Crystal record: Os2Se3Te (P3m1)

Os2Se3Te was built from Ru2Se3Te (P3m1; itself made from Mo2Se3Te by substitution) by replacing Ru by Os.

We optimised the atoms and lattice with plane-wave PBE+D3(BJ) in VASP, keeping the symmetry.

Computing times, on virtual CPUs of a shared server
Method | k-points | One run
PBE+D3(BJ) (VASP) | 12×12×3 | 92 s on 1 CPU
One run is the wall time to compute the 6-atom cell from scratch, at fixed geometry with those k-points, plus any analysis of its bands, orbitals and charges, which differs between methods.

A machine-learned potential finds that this structure, once disturbed, distorts and gains at least 40 meV per atom. The density of states is a broadened average over interpolated bands, and can be 20% or more from the value at the Fermi level itself.

The crystal is trigonal (P3m1). Its primitive cell in POSCAR format:
Os2Se3Te
1.0
3.507 0 0
-1.7535 3.0372 0
0 0 11.954
Se Os Te
3 2 1
Direct
0.6667 0.3333 0.8746
0.6667 0.3333 0.625
0 0 0.3801
0 0 0.7466
0.6667 0.3333 0.2621
0 0 0.1116

Method | Formation energy (eV/atom) | Volume per atom (Å³) | Density of states at E_F (states/eV per atom)
PBE+D3(BJ) | 0.173 | 21.22 | 0.74

It has no band gap in PBE+D3(BJ), and the states at the Fermi level are mainly Os d.

In PBE+D3(BJ) it is unstable against its elements.